Relaxed structures: La3Pt2CuIn3

In La3Pt2CuIn3, a fraction x of the Cu atoms was replaced by Au. Every composition used one cell of 18 atoms with 2 of these sites, and the atoms and the lattice relaxed.

La3Pt2CuIn3 (P-62m), relaxed in HSE12s:
{"group": "P-62m", "cell": {"a": 7.746, "c": 4.149}, "sites": [["Cu", "1a", 0, 0, 0], ["In", "3g", 0, 0.2405, 0.5], ["La", "3f", 0, 0.5807, 0], ["Pt", "2d", "1/3", "2/3", 0.5]]}

La6Pt4CuAuIn6 (P-62m), relaxed in PBEsol:
{"group": "P-62m", "cell": {"a": 7.642, "c": 8.278}, "sites": [["Au", "1a", 0, 0, 0], ["Cu", "1b", 0, 0, 0.5], ["In", "6i", 0, 0.2462, 0.2575], ["La", "3f", 0, 0.5799, 0], ["La", "3g", 0, 0.5836, 0.5], ["Pt", "4h", "1/3", "2/3", 0.2496]]}

La6Pt4CuAuIn6 (P-62m), relaxed in HSE06:
{"group": "P-62m", "cell": {"a": 7.745, "c": 8.347}, "sites": [["Au", "1a", 0, 0, 0], ["Cu", "1b", 0, 0, 0.5], ["In", "6i", 0, 0.2462, 0.2565], ["La", "3f", 0, 0.58, 0], ["La", "3g", 0, 0.5817, 0.5], ["Pt", "4h", "1/3", "2/3", 0.2493]]}

La6Pt4CuAuIn6 (P-62m), relaxed in HSE12s:
{"group": "P-62m", "cell": {"a": 7.747, "c": 8.377}, "sites": [["Au", "1a", 0, 0, 0], ["Cu", "1b", 0, 0, 0.5], ["In", "6i", 0, 0.246, 0.2561], ["La", "3f", 0, 0.5804, 0], ["La", "3g", 0, 0.5815, 0.5], ["Pt", "4h", "1/3", "2/3", 0.2492]]}

La3Pt2AuIn3 (P-62m), relaxed in HSE12s:
{"group": "P-62m", "cell": {"a": 7.764, "c": 4.213}, "sites": [["Au", "1a", 0, 0, 0], ["In", "3g", 0, 0.2517, 0.5], ["La", "3f", 0, 0.5818, 0], ["Pt", "2d", "1/3", "2/3", 0.5]]}
